Relaxed structures: In5Ga3Te8

Biaxial strain was applied to In5Ga3Te8 in the (001) plane. Positive strain is tensile. Indices refer to the conventional cell of the ordered crystal (Pm). The atoms and the rest of the lattice relaxed, so that the only stress is the imposed one.

In5Ga3Te8 (Pm), relaxed in LDA (SIESTA):
{"group": "Pm", "cell": {"a": 4.365, "b": 4.288, "c": 23.338, "beta": 90.03}, "sites": [["Ga", "1a", 0.0991, 0, 0.4367], ["Ga", "1a", 0.9081, 0, 0.0644], ["Ga", "1b", 0.3997, 0.5, 0.189], ["In", "1a", 0.0328, 0, 0.9497], ["In", "1a", 0.9777, 0, 0.5521], ["In", "1b", 0.5013, 0.5, 0.8117], ["In", "1b", 0.5046, 0.5, 0.6897], ["In", "1b", 0.5393, 0.5, 0.3018], ["Te", "1a", 0.0014, 0, 0.1798], ["Te", "1a", 0.0021, 0, 0.8225], ["Te", "1a", 0.0046, 0, 0.6794], ["Te", "1a", 0.0073, 0, 0.32], ["Te", "1b", 0.4976, 0.5, 0.5645], ["Te", "1b", 0.5041, 0.5, 0.0745], ["Te", "1b", 0.5097, 0.5, 0.4278], ["Te", "1b", 0.5106, 0.5, 0.9365]]}

In5Ga3Te8 (Pm), +0.5% biaxial strain in the (001) plane, relaxed in PBEsol (VASP):
{"group": "Pm", "cell": {"a": 4.425, "b": 4.337, "c": 23.301, "beta": 90.08}, "sites": [["Ga", "1a", 0.107, 0, 0.5636], ["Ga", "1a", 0.9009, 0, 0.9352], ["Ga", "1b", 0.3909, 0.5, 0.8111], ["In", "1a", 0.0444, 0, 0.0502], ["In", "1a", 0.9665, 0, 0.4482], ["In", "1b", 0.494, 0.5, 0.1876], ["In", "1b", 0.5092, 0.5, 0.311], ["In", "1b", 0.5497, 0.5, 0.6983], ["Te", "1a", 0.0049, 0, 0.8204], ["Te", "1a", 0.0059, 0, 0.321], ["Te", "1a", 0.0067, 0, 0.6795], ["Te", "1a", 0.9991, 0, 0.1772], ["Te", "1b", 0.494, 0.5, 0.436], ["Te", "1b", 0.5046, 0.5, 0.5725], ["Te", "1b", 0.5082, 0.5, 0.9249], ["Te", "1b", 0.5138, 0.5, 0.0632]]}

In5Ga3Te8 (Pm), +0.5% biaxial strain in the (001) plane, relaxed in LDA (SIESTA):
{"group": "Pm", "cell": {"a": 4.386, "b": 4.311, "c": 23.293, "beta": 90.06}, "sites": [["Ga", "1a", 0.1008, 0, 0.5632], ["Ga", "1a", 0.9062, 0, 0.9357], ["Ga", "1b", 0.3962, 0.5, 0.8109], ["In", "1a", 0.0376, 0, 0.0504], ["In", "1a", 0.9733, 0, 0.448], ["In", "1b", 0.501, 0.5, 0.1882], ["In", "1b", 0.5038, 0.5, 0.3105], ["In", "1b", 0.544, 0.5, 0.6982], ["Te", "1a", 0.0015, 0, 0.1775], ["Te", "1a", 0.0039, 0, 0.8203], ["Te", "1a", 0.0042, 0, 0.3207], ["Te", "1a", 0.006, 0, 0.6798], ["Te", "1b", 0.4964, 0.5, 0.4356], ["Te", "1b", 0.5064, 0.5, 0.5724], ["Te", "1b", 0.5071, 0.5, 0.9253], ["Te", "1b", 0.5117, 0.5, 0.0635]]}

In5Ga3Te8 (Pm), +1% biaxial strain in the (001) plane, relaxed in PBEsol (VASP):
{"group": "Pm", "cell": {"a": 4.447, "b": 4.358, "c": 23.269, "beta": 90.11}, "sites": [["Ga", "1a", 0.1072, 0, 0.5636], ["Ga", "1a", 0.9002, 0, 0.9353], ["Ga", "1b", 0.389, 0.5, 0.811], ["In", "1a", 0.0486, 0, 0.0504], ["In", "1a", 0.9625, 0, 0.4481], ["In", "1b", 0.491, 0.5, 0.1875], ["In", "1b", 0.5107, 0.5, 0.3111], ["In", "1b", 0.5535, 0.5, 0.6984], ["Te", "1a", 0.0051, 0, 0.6795], ["Te", "1a", 0.0061, 0, 0.3209], ["Te", "1a", 0.008, 0, 0.8206], ["Te", "1a", 0.9982, 0, 0.1772], ["Te", "1b", 0.4934, 0.5, 0.4361], ["Te", "1b", 0.5005, 0.5, 0.5727], ["Te", "1b", 0.512, 0.5, 0.9247], ["Te", "1b", 0.514, 0.5, 0.0631]]}

In5Ga3Te8 (Pm), +1% biaxial strain in the (001) plane, relaxed in LDA (SIESTA):
{"group": "Pm", "cell": {"a": 4.408, "b": 4.332, "c": 23.262, "beta": 90.09}, "sites": [["Ga", "1a", 0.1025, 0, 0.5632], ["Ga", "1a", 0.9046, 0, 0.9357], ["Ga", "1b", 0.394, 0.5, 0.8107], ["In", "1a", 0.0411, 0, 0.0505], ["In", "1a", 0.9688, 0, 0.448], ["In", "1b", 0.5009, 0.5, 0.188], ["In", "1b", 0.5031, 0.5, 0.3106], ["In", "1b", 0.5487, 0.5, 0.6983], ["Te", "1a", 0.0009, 0, 0.1775], ["Te", "1a", 0.004, 0, 0.3207], ["Te", "1a", 0.0049, 0, 0.6797], ["Te", "1a", 0.0066, 0, 0.8205], ["Te", "1b", 0.4954, 0.5, 0.4357], ["Te", "1b", 0.5031, 0.5, 0.5725], ["Te", "1b", 0.51, 0.5, 0.925], ["Te", "1b", 0.5113, 0.5, 0.0634]]}

In5Ga3Te8 (Pm), +1.5% biaxial strain in the (001) plane, relaxed in PBEsol (VASP):
{"group": "Pm", "cell": {"a": 4.469, "b": 4.38, "c": 23.239, "beta": 90.14}, "sites": [["Ga", "1a", 0.1065, 0, 0.5635], ["Ga", "1a", 0.9008, 0, 0.9354], ["Ga", "1b", 0.3892, 0.5, 0.8109], ["In", "1a", 0.0528, 0, 0.0505], ["In", "1a", 0.9576, 0, 0.448], ["In", "1b", 0.4828, 0.5, 0.1874], ["In", "1b", 0.5152, 0.5, 0.3111], ["In", "1b", 0.5578, 0.5, 0.6984], ["Te", "1a", 0.0036, 0, 0.6794], ["Te", "1a", 0.0065, 0, 0.3209], ["Te", "1a", 0.0123, 0, 0.8208], ["Te", "1a", 0.996, 0, 0.1772], ["Te", "1b", 0.492, 0.5, 0.4362], ["Te", "1b", 0.4961, 0.5, 0.5728], ["Te", "1b", 0.5144, 0.5, 0.0631], ["Te", "1b", 0.5164, 0.5, 0.9245]]}

In5Ga3Te8 (Pm), +1.5% biaxial strain in the (001) plane, relaxed in LDA (SIESTA):
{"group": "Pm", "cell": {"a": 4.429, "b": 4.354, "c": 23.231, "beta": 90.1}, "sites": [["Ga", "1a", 0.1033, 0, 0.5632], ["Ga", "1a", 0.9026, 0, 0.9358], ["Ga", "1b", 0.3922, 0.5, 0.8106], ["In", "1a", 0.0459, 0, 0.0505], ["In", "1a", 0.9648, 0, 0.4479], ["In", "1b", 0.485, 0.5, 0.1879], ["In", "1b", 0.5159, 0.5, 0.3106], ["In", "1b", 0.5537, 0.5, 0.6983], ["Te", "1a", 0.0035, 0, 0.6797], ["Te", "1a", 0.0079, 0, 0.3207], ["Te", "1a", 0.0097, 0, 0.8206], ["Te", "1a", 0.9961, 0, 0.1774], ["Te", "1b", 0.4951, 0.5, 0.4357], ["Te", "1b", 0.4993, 0.5, 0.5726], ["Te", "1b", 0.5121, 0.5, 0.0634], ["Te", "1b", 0.5128, 0.5, 0.9248]]}

In5Ga3Te8 (Pm), +1.5% biaxial strain in the (001) plane, other dimensions held, relaxed in PBEsol (VASP):
{"group": "Pm", "cell": {"a": 4.469, "b": 4.38, "c": 23.328, "beta": 90.07}, "sites": [["Ga", "1a", 0.1064, 0, 0.5636], ["Ga", "1a", 0.8997, 0, 0.9353], ["Ga", "1b", 0.389, 0.5, 0.8109], ["In", "1a", 0.0494, 0, 0.0504], ["In", "1a", 0.9605, 0, 0.448], ["In", "1b", 0.4944, 0.5, 0.1873], ["In", "1b", 0.5079, 0.5, 0.3112], ["In", "1b", 0.5562, 0.5, 0.6984], ["Te", "1a", 0.0031, 0, 0.6794], ["Te", "1a", 0.0051, 0, 0.321], ["Te", "1a", 0.0118, 0, 0.8208], ["Te", "1a", 0.9988, 0, 0.1772], ["Te", "1b", 0.4937, 0.5, 0.4362], ["Te", "1b", 0.4962, 0.5, 0.5728], ["Te", "1b", 0.5124, 0.5, 0.063], ["Te", "1b", 0.5153, 0.5, 0.9244]]}

In5Ga3Te8 (Pm), +1.5% biaxial strain in the (001) plane, other dimensions held, relaxed in LDA (SIESTA):
{"group": "Pm", "cell": {"a": 4.429, "b": 4.354, "c": 23.336, "beta": 90.0}, "sites": [["Ga", "1a", 0.1022, 0, 0.4368], ["Ga", "1a", 0.9039, 0, 0.0643], ["Ga", "1b", 0.3938, 0.5, 0.1893], ["In", "1a", 0.0431, 0, 0.9495], ["In", "1a", 0.9668, 0, 0.552], ["In", "1b", 0.5004, 0.5, 0.8121], ["In", "1b", 0.5027, 0.5, 0.6894], ["In", "1b", 0.5515, 0.5, 0.3017], ["Te", "1a", 0.0003, 0, 0.8226], ["Te", "1a", 0.0029, 0, 0.3203], ["Te", "1a", 0.0039, 0, 0.6792], ["Te", "1a", 0.0102, 0, 0.1793], ["Te", "1b", 0.4954, 0.5, 0.5644], ["Te", "1b", 0.499, 0.5, 0.4273], ["Te", "1b", 0.511, 0.5, 0.9366], ["Te", "1b", 0.513, 0.5, 0.0752]]}
